Relaxed structures: WMo2ReS8

One point defect at a time was put into WMo2ReS8: S vacancy (next to 1 Mo and 2 Re); S vacancy (next to 1 Mo and 2 W); S-on-Mo antisite (site 1 of 2). The perfect cell has 24 atoms. Its lattice was held, and the atoms relaxed.

WMo2ReS8 (Pmm2), relaxed in rev-vdW-DF2 (VASP):
{"group": "Pmm2", "cell": {"a": 3.155, "b": 12.328, "c": 5.492}, "sites": [["Mo", "1a", 0, 0, 0.3336], ["Mo", "1d", 0.5, 0.5, 0.1845], ["Re", "1b", 0, 0.5, 0.6469], ["S", "2g", 0, 0.1278, 0.6677], ["S", "2g", 0, 0.3677, 0.3315], ["S", "2h", 0.5, 0.1278, 0.1672], ["S", "2h", 0.5, 0.3771, 0.8335], ["W", "1c", 0.5, 0, 0.8353]]}

A neutral S vacancy (next to 1 Mo and 2 Re) in WMo2ReS8 (Pmm2), 24-atom cell, relaxed in r2SCAN+D3(BJ) (VASP):
23
Lattice="-6.3277 0 0 3.1638 0 5.5034 0 12.307 0" pbc="T T T"
W -4.746 0.007 0.913
W -1.582 0.01 0.912
S -1.582 4.611 0.902
S -1.582 7.695 0.907
S -4.746 7.624 0.962
S -3.166 1.566 1.833
S 0.002 1.566 1.833
Re -3.113 6.187 1.826
Re -0.051 6.187 1.826
S -3.163 10.76 1.836
S -0.001 10.76 1.836
S -3.169 4.605 3.62
S 0.005 4.605 3.62
Mo -3.163 0.011 3.676
Mo 0 0.011 3.676
S -3.13 7.664 3.685
S -0.034 7.664 3.685
S -1.582 1.568 4.595
S 1.582 1.568 4.592
Mo -1.582 6.112 4.636
Mo 1.582 6.126 4.574
S -1.582 10.758 4.591
S 1.582 10.761 4.59

A neutral S vacancy (next to 1 Mo and 2 Re) in WMo2ReS8 (Pmm2), 24-atom cell, relaxed in rev-vdW-DF2 (VASP):
23
Lattice="-6.3109 0 0 3.1555 0 5.4919 0 12.3281 0" pbc="T T T"
W -4.733 0.006 0.91
W -1.578 0.009 0.91
S -1.578 4.604 0.9
S -1.578 7.718 0.91
S -4.733 7.664 0.954
S -3.158 1.584 1.829
S 0.002 1.584 1.829
Re -3.116 6.192 1.825
Re -0.039 6.192 1.825
S -3.155 10.761 1.832
S -0.001 10.761 1.832
S -3.162 4.596 3.62
S 0.006 4.596 3.62
Mo -3.155 0.01 3.666
Mo 0 0.01 3.666
S -3.124 7.693 3.677
S -0.031 7.693 3.677
S -1.578 1.584 4.582
S 1.578 1.585 4.579
Mo -1.578 6.127 4.626
Mo 1.578 6.138 4.565
S -1.578 10.76 4.578
S 1.578 10.764 4.577

A neutral S vacancy (next to 1 Mo and 2 W) in WMo2ReS8 (Pmm2), 24-atom cell, relaxed in r2SCAN+D3(BJ) (VASP):
23
Lattice="-6.3277 0 0 3.1638 0 5.5034 0 12.307 0" pbc="T T T"
W -4.785 -0.001 0.927
W -1.543 -0.001 0.927
S -4.71 4.653 0.915
S -1.617 4.653 0.915
S -4.706 7.641 0.912
S -1.622 7.641 0.912
S -3.164 1.548 1.841
Re 0 6.151 1.829
S -3.164 10.769 1.807
S 0 10.755 1.844
Re -3.164 6.144 2.007
Mo 0 0.009 3.646
S 0 4.6 3.627
S 0 7.691 3.634
Mo -3.164 0.007 3.682
S -3.164 4.492 3.688
S -3.164 7.796 3.688
Mo -1.637 6.144 4.495
Mo 1.637 6.144 4.495
S -1.598 1.562 4.6
S 1.598 1.562 4.6
S -1.554 10.769 4.609
S 1.554 10.769 4.609

A neutral S vacancy (next to 1 Mo and 2 W) in WMo2ReS8 (Pmm2), 24-atom cell, relaxed in rev-vdW-DF2 (VASP):
23
Lattice="-6.3109 0 0 3.1555 0 5.4919 0 12.3281 0" pbc="T T T"
W -4.775 0.003 0.927
W -1.536 0.003 0.927
S -4.733 4.638 0.909
S -1.578 4.638 0.909
S -4.728 7.676 0.907
S -1.583 7.676 0.907
S -3.155 1.57 1.837
S -3.155 10.775 1.803
S 0 10.753 1.842
Re -3.155 6.154 1.928
Re 0 6.161 1.914
Mo 0 0.008 3.636
Mo -3.155 0.009 3.67
S -3.155 4.526 3.662
S 0 4.537 3.653
S -3.155 7.783 3.663
S 0 7.775 3.661
Mo -1.583 6.154 4.479
Mo 1.583 6.154 4.479
S -1.593 1.58 4.585
S 1.593 1.58 4.585
S -1.552 10.775 4.598
S 1.552 10.775 4.598

A neutral S-on-Mo antisite (site 1 of 2) in WMo2ReS8 (Pmm2), 24-atom cell, relaxed in r2SCAN+D3(BJ) (VASP):
{"group": "Amm2", "cell": {"a": 12.307, "b": 6.328, "c": 11.007}, "sites": [["Mo", "2b", 0.5, 0, 0.1712], ["Mo", "4d", 0, 0.2499, 0.5861], ["Re", "4e", 0.5, 0.2462, 0.9195], ["S", "2b", 0.5, 0, 0.6094], ["S", "4c", 0.1265, 0, 0.1694], ["S", "4c", 0.1265, 0, 0.6695], ["S", "4c", 0.3757, 0, 0.838], ["S", "4c", 0.3758, 0, 0.3369], ["S", "8f", 0.1265, 0.25, 0.9188], ["S", "8f", 0.3714, 0.2419, 0.0837], ["W", "2a", 0, 0, 0.3353], ["W", "2a", 0, 0, 0.8352]]}

A neutral S-on-Mo antisite (site 1 of 2) in WMo2ReS8 (Pmm2), 24-atom cell, relaxed in rev-vdW-DF2 (VASP):
{"group": "Amm2", "cell": {"a": 12.328, "b": 6.311, "c": 10.984}, "sites": [["Mo", "2b", 0.5, 0, 0.1713], ["Mo", "4d", 0, 0.2499, 0.586], ["Re", "4e", 0.5, 0.2449, 0.9193], ["S", "2b", 0.5, 0, 0.6117], ["S", "4c", 0.1277, 0, 0.6693], ["S", "4c", 0.1277, 0, 0.1693], ["S", "4c", 0.3743, 0, 0.8361], ["S", "4c", 0.3746, 0, 0.3375], ["S", "8f", 0.1279, 0.2499, 0.919], ["S", "8f", 0.3697, 0.2405, 0.0837], ["W", "2a", 0, 0, 0.3355], ["W", "2a", 0, 0, 0.8353]]}
